Relaxed structures: AuGeAs2

Biaxial strain was applied to AuGeAs2 in the (010) plane. Positive strain is tensile. Indices refer to the conventional cell of the ordered crystal (C2/m). On the tetragonal axes of the simpler crystal in which Ge and As aren't told apart, (010) is of the type {100}. The atoms and the rest of the lattice relaxed, so that the only stress is the imposed one.

AuGeAs2 (C2/m), relaxed in PBEsol (our DFT code):
{"group": "C2/m", "cell": {"a": 11.21, "b": 3.693, "c": 4.0, "beta": 109.27}, "sites": [["As", "4i", 0.2395, 0, 0.196], ["Au", "2a", 0, 0, 0], ["Ge", "2d", 0, 0.5, 0.5]]}

AuGeAs2 (C2/m), relaxed in optB88-vdW (VASP):
{"group": "C2/m", "cell": {"a": 11.452, "b": 3.748, "c": 4.136, "beta": 109.5}, "sites": [["As", "4i", 0.2398, 0, 0.1913], ["Au", "2a", 0, 0, 0], ["Ge", "2d", 0, 0.5, 0.5]]}

AuGeAs2 (C2/m), -0.75% biaxial strain in the (010) plane, relaxed in PBEsol (our DFT code):
{"group": "C2/m", "cell": {"a": 11.126, "b": 3.72, "c": 3.97, "beta": 109.27}, "sites": [["As", "4i", 0.2399, 0, 0.1969], ["Au", "2a", 0, 0, 0], ["Ge", "2d", 0, 0.5, 0.5]]}

AuGeAs2 (C2/m), -0.75% biaxial strain in the (010) plane, relaxed in optB88-vdW (VASP):
{"group": "C2/m", "cell": {"a": 11.364, "b": 3.775, "c": 4.104, "beta": 109.49}, "sites": [["As", "4i", 0.2401, 0, 0.1923], ["Au", "2a", 0, 0, 0], ["Ge", "2d", 0, 0.5, 0.5]]}

AuGeAs2 (C2/m), -0.75% biaxial strain in the (010) plane, relaxed in r2SCAN (our DFT code):
{"group": "C2/m", "cell": {"a": 11.22, "b": 3.689, "c": 4.115, "beta": 109.77}, "sites": [["As", "4i", 0.2398, 0, 0.1871], ["Au", "2a", 0, 0, 0], ["Ge", "2d", 0, 0.5, 0.5]]}

AuGeAs2 (C2/m), -0.75% biaxial strain in the (010) plane, relaxed in HSE06 (our DFT code):
{"group": "C2/m", "cell": {"a": 11.168, "b": 3.674, "c": 4.137, "beta": 109.6}, "sites": [["As", "4i", 0.2388, 0, 0.185], ["Au", "2a", 0, 0, 0], ["Ge", "2d", 0, 0.5, 0.5]]}

AuGeAs2 (C2/m), +0.75% biaxial strain in the (010) plane, relaxed in PBEsol (our DFT code):
{"group": "C2/m", "cell": {"a": 11.294, "b": 3.663, "c": 4.03, "beta": 109.27}, "sites": [["As", "4i", 0.2392, 0, 0.1952], ["Au", "2a", 0, 0, 0], ["Ge", "2d", 0, 0.5, 0.5]]}

AuGeAs2 (C2/m), +0.75% biaxial strain in the (010) plane, relaxed in optB88-vdW (VASP):
{"group": "C2/m", "cell": {"a": 11.536, "b": 3.721, "c": 4.166, "beta": 109.49}, "sites": [["As", "4i", 0.2396, 0, 0.1906], ["Au", "2a", 0, 0, 0], ["Ge", "2d", 0, 0.5, 0.5]]}

AuGeAs2 (C2/m), +0.75% biaxial strain in the (010) plane, relaxed in r2SCAN (our DFT code):
{"group": "C2/m", "cell": {"a": 11.39, "b": 3.638, "c": 4.177, "beta": 109.77}, "sites": [["As", "4i", 0.2392, 0, 0.1851], ["Au", "2a", 0, 0, 0], ["Ge", "2d", 0, 0.5, 0.5]]}

AuGeAs2 (C2/m), +0.75% biaxial strain in the (010) plane, relaxed in HSE06 (our DFT code):
{"group": "C2/m", "cell": {"a": 11.337, "b": 3.629, "c": 4.199, "beta": 109.6}, "sites": [["As", "4i", 0.2381, 0, 0.1827], ["Au", "2a", 0, 0, 0], ["Ge", "2d", 0, 0.5, 0.5]]}

AuGeAs2 (C2/m), +1.5% biaxial strain in the (010) plane, relaxed in PBEsol (our DFT code):
{"group": "C2/m", "cell": {"a": 11.378, "b": 3.637, "c": 4.06, "beta": 109.27}, "sites": [["As", "4i", 0.2387, 0, 0.194], ["Au", "2a", 0, 0, 0], ["Ge", "2d", 0, 0.5, 0.5]]}

AuGeAs2 (C2/m), +1.5% biaxial strain in the (010) plane, relaxed in optB88-vdW (VASP):
{"group": "C2/m", "cell": {"a": 11.622, "b": 3.697, "c": 4.197, "beta": 109.49}, "sites": [["As", "4i", 0.2393, 0, 0.1895], ["Au", "2a", 0, 0, 0], ["Ge", "2d", 0, 0.5, 0.5]]}

AuGeAs2 (C2/m), +1.5% biaxial strain in the (010) plane, relaxed in r2SCAN (our DFT code):
{"group": "C2/m", "cell": {"a": 11.475, "b": 3.618, "c": 4.208, "beta": 109.77}, "sites": [["As", "4i", 0.2389, 0, 0.1838], ["Au", "2a", 0, 0, 0], ["Ge", "2d", 0, 0.5, 0.5]]}

AuGeAs2 (C2/m), +1.5% biaxial strain in the (010) plane, relaxed in HSE06 (our DFT code):
{"group": "C2/m", "cell": {"a": 11.422, "b": 3.607, "c": 4.23, "beta": 109.6}, "sites": [["As", "4i", 0.2377, 0, 0.1816], ["Au", "2a", 0, 0, 0], ["Ge", "2d", 0, 0.5, 0.5]]}

AuGeAs2 (C2/m), +1.5% biaxial strain in the (010) plane, other dimensions held, relaxed in PBEsol (our DFT code):
{"group": "C2/m", "cell": {"a": 11.378, "b": 3.693, "c": 4.06, "beta": 109.27}, "sites": [["As", "4i", 0.2385, 0, 0.1922], ["Au", "2a", 0, 0, 0], ["Ge", "2d", 0, 0.5, 0.5]]}

AuGeAs2 (C2/m), +1.5% biaxial strain in the (010) plane, other dimensions held, relaxed in optB88-vdW (VASP):
{"group": "C2/m", "cell": {"a": 11.622, "b": 3.749, "c": 4.197, "beta": 109.49}, "sites": [["As", "4i", 0.2391, 0, 0.188], ["Au", "2a", 0, 0, 0], ["Ge", "2d", 0, 0.5, 0.5]]}

AuGeAs2 (C2/m), +1.5% biaxial strain in the (010) plane, other dimensions held, relaxed in r2SCAN (our DFT code):
{"group": "C2/m", "cell": {"a": 11.475, "b": 3.662, "c": 4.208, "beta": 109.77}, "sites": [["As", "4i", 0.2386, 0, 0.1826], ["Au", "2a", 0, 0, 0], ["Ge", "2d", 0, 0.5, 0.5]]}

AuGeAs2 (C2/m), +1.5% biaxial strain in the (010) plane, other dimensions held, relaxed in HSE06 (our DFT code):
{"group": "C2/m", "cell": {"a": 11.422, "b": 3.652, "c": 4.23, "beta": 109.6}, "sites": [["As", "4i", 0.2374, 0, 0.1802], ["Au", "2a", 0, 0, 0], ["Ge", "2d", 0, 0.5, 0.5]]}
